Relaxed structures: Mg3P2

Films of Mg3P2 with (111) faces were cut to different thicknesses. Each has the bulk's composition, and bare surfaces. The in-plane lattice was held at the bulk's, and all atoms relaxed.

The (111) surface of Mg3P2 (Pn-3m), 3.5 Å film, relaxed in PBE (VASP):
10
Lattice="8.5141 0 0 -4.257 7.3734 0 0 0 14.7399" pbc="T T F"
Mg 2.358 1.361 6.851
Mg 6.156 1.361 6.851
Mg 4.257 4.651 6.851
P 0 0 7.37
P 4.257 0 7.37
P -2.129 3.687 7.37
P 2.129 3.687 7.37
Mg 0 2.722 7.889
Mg -1.899 6.012 7.889
Mg 1.899 6.012 7.889

The (111) surface of Mg3P2 (Pn-3m), 7.0 Å film, relaxed in r2SCAN (VASP):
20
Lattice="8.4595 0 0 -4.2298 7.3262 0 0 0 18.2196" pbc="T T F"
Mg 2.377 1.372 6.802
Mg 6.082 1.372 6.802
Mg 4.23 4.581 6.802
P 0 0 6.998
P -2.023 3.716 7.408
P 2.023 3.716 7.408
P 0 7.22 7.408
Mg 0 2.386 8.241
Mg -2.163 6.133 8.241
Mg 2.163 6.133 8.241
Mg 4.23 0.056 9.978
Mg 2.163 3.635 9.978
Mg 6.296 3.635 9.978
P 0 2.548 10.812
P -2.023 6.052 10.812
P 2.023 6.052 10.812
P 4.23 2.442 11.222
Mg 1.853 1.07 11.418
Mg 6.607 1.07 11.418
Mg 4.23 5.187 11.418

The (111) surface of Mg3P2 (Pn-3m), 7.0 Å film, relaxed in PBE (VASP):
20
Lattice="8.5141 0 0 -4.257 7.3734 0 0 0 18.2196" pbc="T T F"
Mg 2.424 1.4 6.827
Mg 6.09 1.4 6.827
Mg 4.257 4.574 6.827
P 0 0 6.987
P -1.992 3.766 7.368
P 1.992 3.766 7.368
P 0 7.216 7.368
Mg 0 2.359 8.274
Mg -2.214 6.194 8.274
Mg 2.214 6.194 8.274
Mg 4.257 0.099 9.946
Mg 2.214 3.637 9.946
Mg 6.3 3.637 9.946
P 0 2.616 10.852
P -1.992 6.066 10.852
P 1.992 6.066 10.852
P 4.257 2.458 11.233
Mg 1.833 1.058 11.393
Mg 6.681 1.058 11.393
Mg 4.257 5.257 11.393

The (111) surface of Mg3P2 (Pn-3m), 10.4 Å film, relaxed in PBE (VASP):
30
Lattice="8.5141 0 0 -4.257 7.3734 0 0 0 21.6994" pbc="T T F"
Mg 2.492 1.439 6.908
Mg 6.022 1.439 6.908
Mg 4.257 4.496 6.908
P 0 0 6.999
P -1.934 3.799 7.352
P 1.934 3.799 7.352
P 0 7.148 7.352
Mg 0 2.312 8.263
Mg -2.255 6.217 8.263
Mg 2.255 6.217 8.263
Mg -2.112 3.696 9.95
Mg 2.112 3.696 9.95
Mg 0 7.355 9.95
P 0 2.458 10.85
P 4.257 2.458 10.85
P -2.129 6.145 10.85
P 2.129 6.145 10.85
Mg 2.112 1.22 11.749
Mg 6.402 1.22 11.749
Mg 4.257 4.934 11.749
Mg 0 2.603 13.437
Mg -2.002 6.072 13.437
Mg 2.002 6.072 13.437
P 1.934 1.116 14.347
P 6.58 1.116 14.347
P 4.257 5.141 14.347
P 0 4.916 14.7
Mg 4.257 0.42 14.791
Mg 2.492 3.477 14.791
Mg 6.022 3.477 14.791

The (111) surface of Mg3P2 (Pn-3m), 13.9 Å film, relaxed in r2SCAN (VASP):
40
Lattice="8.4595 0 0 -4.2298 7.3262 0 0 0 25.1791" pbc="T T F"
Mg 2.441 1.409 6.897
Mg 6.018 1.409 6.897
Mg 4.23 4.507 6.897
P 0 0 7.028
P -1.959 3.753 7.414
P 1.959 3.753 7.414
P 0 7.146 7.414
Mg 0 2.324 8.268
Mg -2.217 6.164 8.268
Mg 2.217 6.164 8.268
Mg -2.068 3.69 9.994
Mg 2.068 3.69 9.994
Mg 0 7.272 9.994
P 4.23 2.442 10.833
P 0 2.4 10.852
P -2.151 6.126 10.852
P 2.151 6.126 10.852
Mg 2.136 1.233 11.74
Mg 6.324 1.233 11.74
Mg 4.23 4.86 11.74
Mg 0 2.466 13.439
Mg -2.094 6.093 13.439
Mg 2.094 6.093 13.439
P 2.079 1.2 14.327
P 6.381 1.2 14.327
P 0 4.884 14.346
P 4.23 4.926 14.327
Mg 4.23 0.054 15.185
Mg 2.162 3.636 15.185
Mg 6.298 3.636 15.185
Mg 2.012 1.162 16.911
Mg 6.447 1.162 16.911
Mg 4.23 5.003 16.911
P 4.23 0.18 17.765
P 2.271 3.573 17.765
P 6.189 3.573 17.765
P 0 0 18.151
Mg 0 2.819 18.282
Mg -1.789 5.917 18.282
Mg 1.789 5.917 18.282

The (111) surface of Mg3P2 (Pn-3m), 13.9 Å film, relaxed in PBE (VASP):
40
Lattice="8.5141 0 0 -4.257 7.3734 0 0 0 25.1791" pbc="T T F"
Mg 2.514 1.451 6.928
Mg 6 1.451 6.928
Mg 4.257 4.471 6.928
P 0 0 6.965
P -1.918 3.808 7.362
P 1.918 3.808 7.362
P 0 7.131 7.362
Mg 0 2.276 8.262
Mg -2.286 6.235 8.262
Mg 2.286 6.235 8.262
Mg -2.057 3.728 9.962
Mg 2.057 3.728 9.962
Mg 0 7.291 9.962
P 4.257 2.458 10.768
P 0 2.414 10.851
P -2.167 6.166 10.851
P 2.167 6.166 10.851
Mg 2.162 1.248 11.73
Mg 6.352 1.248 11.73
Mg 4.257 4.877 11.73
Mg 0 2.496 13.449
Mg -2.095 6.125 13.449
Mg 2.095 6.125 13.449
P 2.09 1.207 14.328
P 6.424 1.207 14.328
P 4.257 4.96 14.328
P 0 4.916 14.411
Mg 4.257 0.082 15.217
Mg 2.2 3.646 15.217
Mg 6.314 3.646 15.217
Mg 1.971 1.138 16.917
Mg 6.543 1.138 16.917
Mg 4.257 5.097 16.917
P 4.257 0.243 17.817
P 2.339 3.565 17.817
P 6.176 3.565 17.817
P 0 0 18.214
Mg 0 2.903 18.251
Mg -1.743 5.922 18.251
Mg 1.743 5.922 18.251
